Relaxed structures: BaH4O2Br2

In BaH4O2Br2, one O atom in 16 was replaced by N or S. All runs used one cell of 72 atoms, in which the atoms and the lattice relaxed.

BaH4O2Br2 (C2/c), relaxed in r2SCAN+D3(BJ):
{"group": "C2/c", "cell": {"a": 10.438, "b": 7.104, "c": 8.318, "beta": 113.54}, "sites": [["Ba", "4e", 0, 0.1008, 0.25], ["Br", "8f", 0.2179, 0.4751, 0.3516], ["H", "8f", 0.0726, 0.3175, 0.6307], ["H", "8f", 0.0882, 0.3181, 0.9511], ["O", "8f", 0.0078, 0.2414, 0.9415]]}

N substituting for O in BaH4O2Br2 (C2/c), 1 in 16, spin-polarized, relaxed in HSE06:
72
Lattice="7.1589 -0.0277 7.722 3.3956 7.2889 -7.7469 -3.3768 7.2065 7.6803" pbc="T T T"
O 1.981 5.559 -4.392
H 2.788 5.018 -4.321
H 1.999 9.494 -2.931
Br 4.172 7.51 -2.846
Ba 0.886 6.491 -1.99
Br 8.187 7.526 -1.286
Br 2.848 3.8 -1.2
Br 2.784 11.045 -1.215
H 4.878 6.229 -0.723
O 0.345 1.734 -0.479
O 0.298 8.947 -0.533
H 1.091 9.508 -0.465
H 1.142 2.289 -0.41
N 5.537 5.584 -0.276
H 6.444 6.064 -0.321
H 4.167 8.652 0.366
O 4.978 9.186 0.436
H 0.339 4.98 0.947
H 0.345 12.242 0.914
H 5.57 8.64 0.984
Br 2.508 7.056 1.089
Ba -0.817 7.982 1.867
Ba 9.714 8.017 1.861
Ba 4.41 11.63 1.929
Ba 4.405 4.287 1.957
Br 6.351 7.04 2.599
Br 1.114 10.679 2.649
Br 1.103 3.452 2.66
H 8.541 4.989 2.789
H 3.252 8.595 2.819
H 3.247 1.312 2.876
O -1.394 5.52 3.334
O 3.847 1.859 3.413
H -0.593 4.97 3.405
H 4.657 8.575 3.432
O 3.857 9.124 3.368
H 4.645 1.31 3.51
O 8.547 8.937 4.247
H 7.749 9.492 4.185
O 3.297 5.287 4.329
H 2.498 5.839 4.254
H 2.453 13.098 4.328
O 3.25 12.542 4.411
H -1.342 9.463 4.8
H 3.903 5.825 4.869
Br 6.07 11.023 4.938
H 3.874 13.101 4.91
Br 6.108 3.791 4.951
Br 0.819 7.384 4.962
Ba -2.516 6.46 5.728
Ba 2.72 2.843 5.79
Ba 2.742 10.044 5.773
Br 4.69 7.368 6.52
H 6.896 2.227 6.691
H 1.551 5.835 6.72
H 6.841 9.45 6.655
O 2.148 5.295 7.266
H 2.95 5.839 7.348
H 6.101 4.949 8.036
H 6.104 12.186 8.012
O 6.904 5.492 8.118
H 0.822 8.517 8.075
O 6.896 12.746 8.092
O 1.621 9.069 8.15
H 2.222 8.534 8.699
Br 4.381 3.412 8.824
Br -0.882 7.005 8.824
Br 4.417 10.61 8.775
Br 2.987 7.007 10.38
H 5.161 4.959 10.509
H 4.414 9.445 11.904
O 5.215 8.897 11.978

N substituting for O in BaH4O2Br2 (C2/c), 1 in 16, spin-polarized, relaxed in PBEsol:
72
Lattice="7.0856 -0.0523 7.5755 3.327 7.0803 -7.5926 -3.3221 6.9692 7.4921" pbc="T T T"
H 2.747 4.84 -4.253
O 1.913 5.38 -4.31
H 1.967 9.226 -2.874
Br 4.095 7.245 -2.779
Ba 0.879 6.304 -1.944
Br 8.102 7.288 -1.265
Br 2.824 3.69 -1.156
Br 2.73 10.689 -1.22
H 4.827 6.123 -0.563
O 0.331 1.727 -0.472
O 0.274 8.704 -0.539
H 1.086 9.278 -0.497
H 1.148 2.289 -0.421
H 6.424 5.855 -0.329
N 5.49 5.427 -0.167
H 4.048 8.361 0.338
O 4.884 8.896 0.396
H 0.363 11.806 0.891
H 0.345 4.76 0.953
H 5.481 8.324 0.95
Br 2.45 6.854 1.06
Ba -0.8 7.717 1.807
Ba 9.593 7.734 1.81
Ba 4.319 4.109 1.913
Ba 4.34 11.261 1.869
Br 6.25 6.78 2.403
Br 1.078 3.344 2.62
Br 1.098 10.376 2.588
H 8.404 4.768 2.699
H 3.175 8.28 2.724
H 3.187 1.181 2.79
O -1.389 5.321 3.247
H -0.569 4.761 3.306
H 4.604 8.258 3.337
O 3.788 8.816 3.294
H 4.608 1.194 3.437
O 3.782 1.739 3.358
O 8.43 8.644 4.136
H 7.618 9.217 4.096
O 3.264 5.132 4.23
H 2.444 5.694 4.175
H 2.407 12.74 4.235
O 3.236 12.187 4.28
H -1.282 9.215 4.704
Br 6.04 3.646 4.837
H 3.875 5.676 4.796
Br 0.815 7.141 4.84
Br 5.997 10.642 4.804
H 3.861 12.756 4.808
Ba -2.472 6.27 5.581
Ba 2.69 2.75 5.664
Ba 2.722 9.779 5.657
Br 4.653 7.11 6.367
H 6.803 2.199 6.526
H 1.521 5.702 6.532
H 6.733 9.182 6.478
O 2.116 5.154 7.108
H 2.943 5.697 7.171
H 6.023 11.72 7.839
H 6.013 4.706 7.878
O 6.84 5.253 7.945
H 0.815 8.17 7.886
O 1.633 8.731 7.947
O 6.836 12.288 7.895
H 2.238 8.193 8.526
Br 4.329 3.292 8.63
Br -0.866 6.789 8.601
Br 4.389 10.258 8.574
Br 2.982 6.783 10.157
H 5.089 4.727 10.251
O 5.192 8.621 11.714
H 4.371 9.181 11.658

N substituting for O in BaH4O2Br2 (C2/c), 1 in 16, spin-polarized, relaxed in r2SCAN:
72
Lattice="7.1297 -0.0331 7.6756 3.3745 7.2451 -7.699 -3.3572 7.1539 7.6234" pbc="T T T"
O 1.968 5.512 -4.362
H 2.779 4.973 -4.29
H 1.982 9.45 -2.916
Br 4.141 7.455 -2.822
Ba 0.879 6.463 -1.977
Br 8.16 7.485 -1.28
Br 2.837 3.786 -1.188
Br 2.779 10.977 -1.213
H 4.867 6.214 -0.692
O 0.341 1.744 -0.471
O 0.299 8.907 -0.525
H 1.095 9.469 -0.46
H 1.142 2.299 -0.402
N 5.525 5.551 -0.267
H 6.436 6.018 -0.339
H 4.132 8.575 0.349
O 4.947 9.108 0.419
H 0.335 4.919 0.943
H 0.344 12.136 0.905
H 5.539 8.556 0.968
Br 2.486 7.002 1.086
Ba 9.665 7.945 1.846
Ba 4.381 4.241 1.94
Ba -0.811 7.911 1.853
Ba 4.391 11.538 1.908
Br 1.104 3.416 2.648
Br 6.331 6.976 2.553
Br 1.119 10.606 2.629
H 8.5 4.931 2.769
H 3.238 8.518 2.797
H 3.232 1.275 2.851
O -1.385 5.465 3.315
O 3.843 9.05 3.348
O 3.829 1.825 3.394
H -0.582 4.913 3.387
H 4.646 8.499 3.412
H 4.633 1.279 3.489
H 2.479 5.819 4.218
O 8.5 8.887 4.213
H 7.7 9.444 4.152
O 3.281 5.266 4.291
H 2.44 13.032 4.285
O 3.244 12.479 4.361
H 3.888 5.805 4.835
H -1.331 9.417 4.768
Br 6.066 3.766 4.927
Br 0.808 7.339 4.927
Br 6.032 10.953 4.91
H 3.866 13.041 4.866
Ba 2.71 2.835 5.749
Ba -2.498 6.428 5.688
Ba 2.735 10.003 5.734
Br 4.682 7.321 6.47
H 6.865 2.234 6.647
H 6.811 9.404 6.612
H 1.547 5.82 6.667
O 2.143 5.278 7.219
H 2.949 5.821 7.3
H 6.065 4.884 7.98
H 0.816 8.433 8.005
H 6.072 12.075 7.954
O 6.867 12.635 8.032
O 6.873 5.427 8.062
O 1.617 8.986 8.081
H 2.218 8.45 8.635
Br 4.391 10.526 8.729
Br 4.348 3.378 8.775
Br -0.888 6.949 8.762
Br 2.996 6.949 10.308
H 5.142 4.896 10.44
H 4.391 9.394 11.823
O 5.195 8.844 11.897

N substituting for O in BaH4O2Br2 (C2/c), 1 in 16, spin-polarized, relaxed in r2SCAN+D3(BJ):
72
Lattice="7.0893 -0.0316 7.6248 3.347 7.1886 -7.639 -3.3297 7.1005 7.5664" pbc="T T T"
O 1.956 5.452 -4.319
H 2.767 4.914 -4.243
H 1.964 9.402 -2.889
Br 4.105 7.4 -2.793
Ba 0.868 6.425 -1.96
Br 8.113 7.436 -1.267
Br 2.82 3.766 -1.175
Br 2.767 10.898 -1.198
H 4.841 6.186 -0.673
O 0.339 1.748 -0.459
O 0.299 8.857 -0.51
H 1.14 2.302 -0.386
H 1.096 9.418 -0.441
N 5.501 5.513 -0.266
H 6.413 5.976 -0.346
H 4.098 8.489 0.341
O 4.914 9.02 0.413
H 0.331 4.858 0.94
H 0.339 12.019 0.906
H 5.503 8.467 0.962
Br 2.462 6.939 1.086
Ba -0.808 7.839 1.843
Ba 9.6 7.873 1.843
Ba 4.357 4.198 1.924
Ba 4.367 11.439 1.895
Br 6.298 6.915 2.538
Br 1.104 3.383 2.631
Br 1.118 10.52 2.612
H 3.216 1.244 2.829
H 8.451 4.871 2.76
H 3.225 8.432 2.78
O -1.371 5.405 3.301
O 3.828 8.966 3.331
O 3.811 1.796 3.373
H -0.568 4.853 3.375
H 4.631 8.415 3.399
H 4.614 1.25 3.471
H 7.644 9.395 4.124
H 2.459 5.798 4.175
O 8.444 8.839 4.188
H 2.422 12.956 4.244
O 3.261 5.246 4.251
O 3.227 12.404 4.321
H -1.323 9.37 4.737
H 3.865 5.787 4.797
H 3.848 12.967 4.826
Br 6.016 3.745 4.904
Br 0.799 7.29 4.893
Br 5.988 10.879 4.888
Ba -2.476 6.39 5.65
Ba 2.698 2.827 5.705
Ba 2.72 9.942 5.693
Br 4.663 7.274 6.424
H 6.827 2.243 6.606
H 1.547 5.801 6.617
H 6.775 9.358 6.575
O 2.14 5.258 7.169
H 2.947 5.8 7.253
H 6.023 4.827 7.923
H 0.807 8.349 7.936
H 6.028 11.962 7.899
O 6.83 5.37 8.007
O 1.609 8.901 8.014
O 6.824 12.521 7.979
H 2.208 8.365 8.569
Br 4.316 3.35 8.719
Br -0.887 6.889 8.703
Br 4.355 10.443 8.678
Br 2.991 6.892 10.235
H 5.117 4.836 10.374
H 4.361 9.344 11.737
O 5.166 8.796 11.814

S substituting for O in BaH4O2Br2 (C2/c), 1 in 16, relaxed in HSE06:
72
Lattice="7.1689 -0.0175 7.8084 3.429 7.2927 -7.8507 -3.3981 7.2116 7.7902" pbc="T T T"
H 2.811 5.032 -4.351
O 2.008 5.577 -4.42
Br 4.219 7.575 -2.999
H 2.028 9.529 -2.947
Br 8.293 7.612 -1.356
H 4.903 6.242 -1.258
Br 2.809 3.817 -1.199
Br 2.813 11.026 -1.192
O 0.285 8.947 -0.512
O 0.362 1.742 -0.438
H 1.159 2.295 -0.374
S 5.621 5.428 -0.448
H 6.724 6.212 -0.437
H 1.084 9.494 -0.429
H 4.227 8.556 0.369
O 5.036 9.095 0.418
H 0.331 5.008 0.965
H 5.628 8.572 0.986
H 0.341 12.273 0.957
Br 2.465 7.063 1.152
Ba 9.743 8.047 1.892
Ba 4.457 11.609 1.9
Ba 4.353 4.295 2.152
Br 1.094 3.493 2.723
Br 1.111 10.67 2.7
Br 6.392 7.08 2.8
H 3.301 8.593 2.781
H 3.233 1.304 2.932
H 8.574 5.016 2.853
O 3.898 9.125 3.339
O -1.426 5.529 3.41
H 4.704 8.579 3.4
O 3.834 1.841 3.477
H -0.624 4.981 3.465
H 4.633 1.291 3.557
H 2.544 13.113 4.19
O 8.593 8.975 4.319
H 7.784 9.513 4.263
O 3.344 12.567 4.254
H 2.456 5.853 4.399
O 3.26 5.307 4.47
H 3.948 13.085 4.809
H -1.386 9.469 4.895
Br 6.089 3.799 5.047
H 3.864 5.844 5.014
Br 0.775 7.361 5.048
Br 6.081 11.031 5.029
Ba 2.76 9.952 5.735
Ba -2.53 6.461 5.842
Ba 8.038 6.489 5.803
Ba 2.715 2.838 5.893
Br 4.673 7.374 6.651
H 6.924 2.242 6.815
H 1.538 5.833 6.832
H 6.854 9.472 6.756
O 2.147 5.296 7.367
H 2.942 5.848 7.454
H 6.1 4.973 8.148
H 6.111 12.211 8.149
O 6.896 5.524 8.229
H 0.813 8.59 8.187
O 6.899 12.777 8.219
O 1.609 9.146 8.258
H 2.215 8.609 8.796
Br -0.893 7.012 8.924
Br 4.362 3.418 8.951
Br 4.405 10.647 8.964
Ba 6.32 7.978 9.729
Br 2.979 7.022 10.509
H 5.133 4.985 10.674
H 4.385 9.443 12.078
O 5.19 8.904 12.161

S substituting for O in BaH4O2Br2 (C2/c), 1 in 16, relaxed in PBEsol:
72
Lattice="7.0951 -0.0206 7.6705 3.3616 7.0687 -7.686 -3.3326 6.9848 7.6212" pbc="T T T"
H 2.777 4.832 -4.281
O 1.952 5.384 -4.327
Br 4.156 7.321 -2.958
H 2.02 9.272 -2.864
Br 8.189 7.356 -1.32
Br 2.783 3.684 -1.161
H 4.796 6.122 -1.247
Br 2.775 10.663 -1.156
O 0.265 8.696 -0.502
O 0.338 1.71 -0.435
H 1.158 2.27 -0.391
S 5.515 5.299 -0.407
H 6.639 6.098 -0.416
H 1.088 9.25 -0.441
H 4.151 8.242 0.395
O 4.982 8.786 0.424
H 0.356 4.803 0.977
H 5.577 8.256 1.017
H 0.363 11.838 0.956
Br 2.447 6.861 1.124
Ba 9.612 7.778 1.863
Ba 4.401 11.234 1.877
Ba 4.3 4.141 2.121
Br 1.096 10.372 2.647
Br 1.081 3.388 2.68
H 3.233 8.277 2.708
H 8.438 4.815 2.781
Br 6.306 6.869 2.759
H 3.166 1.203 2.853
O -1.413 5.335 3.333
H 4.664 8.264 3.335
O 3.835 8.816 3.289
O 3.771 1.746 3.425
H -0.588 4.781 3.371
H 4.595 1.193 3.482
H 2.503 12.748 4.143
O 8.505 8.711 4.239
H 7.675 9.256 4.204
O 3.325 12.194 4.194
H 2.421 5.712 4.334
O 3.247 5.158 4.388
H -1.317 9.221 4.817
H 3.934 12.724 4.768
Br 0.775 7.111 4.942
Br 6.019 10.666 4.929
Br 6.03 3.66 4.962
H 3.856 5.703 4.956
Ba 2.741 9.66 5.634
Ba -2.474 6.268 5.711
Ba 7.951 6.297 5.708
Ba 2.693 2.755 5.785
Br 4.631 7.116 6.546
H 6.757 9.225 6.601
H 6.821 2.213 6.657
H 1.504 5.699 6.666
O 2.115 5.154 7.227
H 2.935 5.711 7.293
H 6.025 4.764 8.015
H 0.807 8.27 8.035
H 6.032 11.777 8.006
O 6.844 5.321 8.075
O 1.625 8.832 8.089
O 6.845 12.347 8.054
Br -0.853 6.812 8.731
H 2.235 8.288 8.653
Br 4.333 3.331 8.768
Br 4.37 10.344 8.764
Ba 6.266 7.716 9.544
Br 2.964 6.824 10.313
H 5.07 4.778 10.434
O 5.177 8.648 11.919
H 4.35 9.196 11.862

S substituting for O in BaH4O2Br2 (C2/c), 1 in 16, relaxed in r2SCAN:
72
Lattice="7.1398 -0.0198 7.7621 3.4105 7.2464 -7.8022 -3.3796 7.1607 7.7374" pbc="T T T"
O 1.998 5.53 -4.39
H 2.805 4.984 -4.323
Br 4.188 7.524 -2.98
H 2.019 9.484 -2.933
Ba 0.87 6.476 -1.989
Br 8.266 7.57 -1.358
Br 2.808 3.796 -1.192
H 4.88 6.239 -1.25
Br 2.81 10.958 -1.186
O 0.284 8.903 -0.503
O 0.358 1.74 -0.435
H 1.16 2.293 -0.371
S 5.596 5.426 -0.433
H 6.701 6.211 -0.428
H 1.088 9.451 -0.422
H 4.202 8.477 0.362
O 5.014 9.016 0.411
H 0.339 12.166 0.946
H 0.334 4.951 0.96
H 5.606 8.491 0.982
Br 2.455 7.011 1.148
Ba 9.694 7.978 1.873
Ba 4.438 11.518 1.887
Ba 4.338 4.254 2.136
Br 1.092 3.452 2.709
Br 1.111 10.601 2.676
H 8.534 4.964 2.833
Br 6.369 7.028 2.785
H 3.284 8.516 2.761
H 3.212 1.272 2.911
O 3.882 9.05 3.321
H -0.613 4.926 3.443
O -1.419 5.475 3.389
H 4.693 8.504 3.383
H 4.617 1.261 3.537
O 3.813 1.81 3.46
H 7.742 9.464 4.229
O 3.33 12.494 4.229
H 2.525 13.04 4.166
O 8.555 8.926 4.283
O 3.25 5.283 4.437
H 2.442 5.831 4.366
H 3.934 13.015 4.788
H -1.373 9.419 4.864
Br 6.056 3.78 5.03
H 3.855 5.823 4.984
Br 0.766 7.315 5.016
Br 6.049 10.962 5
Ba 2.753 9.901 5.701
Ba -2.512 6.423 5.8
Ba 2.705 2.83 5.855
Br 4.666 7.323 6.609
H 6.823 9.427 6.714
H 6.893 2.242 6.768
H 1.528 5.815 6.783
O 2.136 5.275 7.322
H 2.936 5.827 7.407
H 6.069 4.914 8.094
H 0.807 8.515 8.126
H 6.077 12.104 8.087
O 6.87 5.466 8.173
O 1.606 9.071 8.197
O 6.869 12.671 8.155
H 2.213 8.532 8.74
Br 4.336 3.386 8.897
Br -0.891 6.961 8.868
Br 4.385 10.567 8.908
Ba 6.299 7.906 9.669
Br 2.975 6.968 10.441
H 5.112 4.925 10.602
H 4.364 9.391 11.999
O 5.173 8.85 12.079

S substituting for O in BaH4O2Br2 (C2/c), 1 in 16, relaxed in r2SCAN+D3(BJ):
72
Lattice="7.0957 -0.0216 7.7109 3.3802 7.1935 -7.7441 -3.3516 7.1077 7.6781" pbc="T T T"
O 1.984 5.475 -4.351
H 2.792 4.93 -4.28
Br 4.147 7.473 -2.951
H 1.998 9.438 -2.913
Ba 0.867 6.441 -1.972
Br 8.215 7.522 -1.354
Br 2.799 3.777 -1.187
H 4.856 6.218 -1.237
Br 2.793 10.883 -1.178
O 0.283 8.854 -0.492
O 0.359 1.746 -0.427
H 1.161 2.298 -0.361
S 5.566 5.402 -0.418
H 6.674 6.18 -0.411
H 1.087 9.401 -0.408
H 4.163 8.391 0.351
O 4.976 8.931 0.402
H 0.333 12.057 0.937
H 0.332 4.89 0.953
H 5.567 8.406 0.975
Br 2.437 6.948 1.144
Ba 9.622 7.906 1.862
Ba 4.406 11.421 1.876
Ba 4.314 4.212 2.12
Br 1.09 3.416 2.688
H 3.263 8.431 2.741
Br 1.109 10.517 2.651
H 8.478 4.904 2.821
Br 6.333 6.968 2.768
H 3.189 1.24 2.889
O 3.859 8.966 3.303
O 3.79 1.78 3.439
H -0.602 4.865 3.422
O -1.408 5.414 3.368
H 4.67 8.42 3.366
H 4.593 1.23 3.52
H 2.499 12.968 4.132
H 7.678 9.413 4.195
O 3.304 12.421 4.195
H 2.42 5.808 4.325
O 8.492 8.877 4.251
O 3.229 5.261 4.397
H -1.367 9.373 4.828
H 3.907 12.941 4.756
H 3.832 5.802 4.947
Br 6.014 3.758 5.007
Br 0.755 7.267 4.981
Br 6.001 10.886 4.975
Ba 2.733 9.838 5.66
Ba 2.69 2.82 5.812
Ba -2.49 6.383 5.756
Br 4.645 7.276 6.56
H 6.852 2.246 6.722
H 1.52 5.794 6.734
H 6.78 9.378 6.674
O 2.127 5.252 7.273
H 2.926 5.805 7.362
H 6.025 4.854 8.031
H 6.027 11.989 8.025
O 6.825 5.406 8.115
H 0.796 8.43 8.059
O 1.596 8.986 8.13
O 6.818 12.558 8.094
H 2.203 8.448 8.674
Br 4.306 3.356 8.839
Br -0.888 6.902 8.807
Br 4.35 10.479 8.853
Ba 6.26 7.832 9.604
Br 2.967 6.908 10.362
H 5.079 4.864 10.529
H 4.33 9.336 11.904
O 5.139 8.797 11.991
